Relaxed structures: SiSe2

The amount of Cl in SiSe2 was varied, by putting it in place of one Se atom (site 1 of 4) in cells of 48 and 24 atoms. In each cell the atoms and the lattice relaxed.

SiSe2 (P21/c), relaxed in PBE+D3(BJ) (VASP):
{"group": "P2_1/c", "cell": {"a": 6.202, "b": 16.779, "c": 6.131, "beta": 99.88}, "sites": [["Se", "4e", 0.0009, 0.1828, 0.2479], ["Se", "4e", 0.0095, 0.0507, 0.7493], ["Se", "4e", 0.4955, 0.0767, 0.247], ["Se", "4e", 0.4993, 0.6884, 0.759], ["Si", "4e", 0.1254, 0.0647, 0.1237], ["Si", "4e", 0.3709, 0.1954, 0.3669]]}

Cl substituting for Se (site 1 of 4) in SiSe2 (P21/c), 3.12% Cl, spin-polarized, relaxed in r2SCAN+D3(BJ) (VASP):
48
Lattice="-5.0842 -0.0368 -6.0584 7.4935 -0.0493 -6.0702 0.0178 -17.1832 -0.1128" pbc="T T T"
Se 2.177 -14.193 -10.817
Se 2.018 -0.87 -10.684
Se 2.169 -9.472 -10.639
Se 2.093 -5.582 -10.588
Si 1.197 -7.559 -9.873
Si 2.476 -9.751 -8.401
Si -0.664 -3.485 -8.341
Se 4.656 -13.954 -7.781
Se 1.499 -16.495 -7.662
Se -1.707 -13.843 -7.748
Se 1.601 -11.74 -7.69
Se 4.633 -9.989 -7.697
Se 1.502 -3.229 -7.677
Se 4.747 -1.426 -7.66
Se -1.712 -9.967 -7.648
Se 1.495 -7.842 -7.627
Se -1.564 -1.509 -7.644
Se -1.625 -5.385 -7.526
Se 4.691 -5.356 -7.54
Si 3.766 -11.992 -7.016
Si -2.623 -11.924 -6.918
Si 0.575 -1.295 -6.887
Si -4.412 -16.116 -5.469
Si 1.617 -16.301 -5.371
Si -1.267 -5.295 -5.267
Si 5.037 -5.317 -5.281
Se 4.231 -11.93 -4.774
Se -2.28 -15.874 -4.671
Se -2.201 -11.961 -4.677
Se 3.717 -15.75 -4.601
Se -2.162 -7.277 -4.569
Se 4.144 -7.303 -4.588
Se 0.884 -5.536 -4.553
Se 0.896 -1.199 -4.627
Se 0.914 -9.456 -4.529
Se -2.22 -3.371 -4.493
Se 4.05 -3.408 -4.537
Cl 1.074 -13.349 -4.43
Si -3.184 -13.89 -3.974
Si 3.044 -13.677 -3.937
Si -0.021 -7.502 -3.815
Si 1.209 -9.673 -2.276
Si -1.849 -3.381 -2.232
Se 0.425 -16.396 -1.666
Se 0.274 -7.721 -1.564
Se 0.279 -3.123 -1.451
Se 0.281 -11.582 -1.436
Si -0.618 -1.118 -0.803

Cl substituting for Se (site 1 of 4) in SiSe2 (P21/c), 3.12% Cl, spin-polarized, relaxed in PBE+D3(BJ) (VASP):
48
Lattice="-5.0245 -0.0414 -6.0545 7.3461 -0.046 -6.0165 0.0066 -16.9746 -0.1177" pbc="T T T"
Se 2.07 -13.989 -10.724
Se 2.099 -9.387 -10.605
Se 2.031 -5.482 -10.584
Se 1.919 -0.894 -10.616
Si 1.118 -7.459 -9.838
Si -0.716 -3.452 -8.375
Si 2.405 -9.631 -8.345
Se 1.451 -16.259 -7.653
Se 4.574 -13.844 -7.661
Se 1.464 -3.221 -7.69
Se -1.672 -13.744 -7.647
Se 1.518 -11.627 -7.619
Se -1.659 -9.835 -7.611
Se 4.577 -9.841 -7.623
Se 1.415 -7.707 -7.571
Se -1.663 -5.385 -7.581
Se 4.547 -5.352 -7.57
Se -1.635 -1.474 -7.648
Se 4.573 -1.387 -7.633
Si 3.695 -11.851 -6.923
Si 0.52 -1.284 -6.882
Si -2.584 -11.792 -6.845
Si -4.362 -15.92 -5.458
Si 1.579 -16.09 -5.332
Si -1.3 -5.224 -5.312
Si 4.903 -5.242 -5.302
Se 4.161 -11.717 -4.671
Se -2.211 -15.706 -4.649
Se -2.158 -11.758 -4.592
Se -2.208 -7.21 -4.586
Se 3.991 -7.226 -4.573
Se 0.863 -5.432 -4.574
Se -2.247 -3.271 -4.562
Se 3.932 -3.298 -4.584
Se 0.841 -1.221 -4.602
Se 3.716 -15.593 -4.546
Se 0.892 -9.375 -4.527
Cl 1.028 -13.21 -4.347
Si -3.129 -13.721 -3.918
Si 3.021 -13.52 -3.849
Si -0.052 -7.406 -3.814
Si 1.186 -9.561 -2.254
Si -1.861 -3.346 -2.292
Se 0.412 -16.16 -1.68
Se 0.242 -7.593 -1.543
Se 0.28 -3.118 -1.49
Se 0.245 -11.472 -1.383
Si -0.629 -1.107 -0.815

Cl substituting for Se (site 1 of 4) in SiSe2 (P21/c), 6.25% Cl, spin-polarized, relaxed in r2SCAN+D3(BJ) (VASP):
24
Lattice="-1.2623 0.114 6.0808 6.3059 -0.0216 -0.0614 -0.0648 17.3173 0.2937" pbc="T T T"
Si 0.402 0.996 0.638
Si 3.787 11.975 0.931
Se 2.43 1.511 1.624
Se 2.986 5.326 1.563
Se 5.844 16.255 1.551
Se 2.888 10.004 1.657
Se 5.931 11.75 1.671
Se 2.814 13.896 1.675
Se -0.333 7.866 1.773
Cl -0.196 3.887 1.902
Si 1.781 3.57 2.354
Si 5.027 9.791 2.426
Si 3.166 13.89 3.937
Si -0.025 7.656 4.022
Se -0.836 0.759 4.436
Se 2.139 3.477 4.603
Se 2.263 15.888 4.568
Se 2.151 7.392 4.665
Se -0.98 9.597 4.74
Se 2.191 11.994 4.749
Se 5.308 14.151 4.68
Se -0.938 5.748 4.876
Si 1.254 5.431 5.411
Si 4.386 16.129 5.367

Cl substituting for Se (site 1 of 4) in SiSe2 (P21/c), 6.25% Cl, spin-polarized, relaxed in PBE+D3(BJ) (VASP):
24
Lattice="-1.2283 0.1099 6.0537 6.1992 -0.0143 -0.0481 -0.0438 17.1187 0.2884" pbc="T T T"
Si 0.423 1.001 0.657
Si 3.709 11.851 0.862
Se 2.957 5.34 1.65
Se 2.791 9.88 1.617
Se 5.862 11.658 1.633
Se 2.746 13.804 1.582
Se 5.758 16.045 1.562
Se 2.491 1.466 1.657
Se -0.298 7.749 1.75
Cl -0.195 3.808 1.95
Si 1.803 3.521 2.416
Si 4.941 9.696 2.41
Si 3.11 13.725 3.855
Si -0.004 7.572 4.02
Se -0.797 0.781 4.396
Se 2.187 15.721 4.523
Se 2.149 11.795 4.643
Se 2.151 3.382 4.678
Se 2.183 7.334 4.69
Se 5.227 9.513 4.685
Se -0.935 13.974 4.667
Se -0.933 5.659 4.889
Si 4.326 15.943 5.329
Si 1.271 5.369 5.455
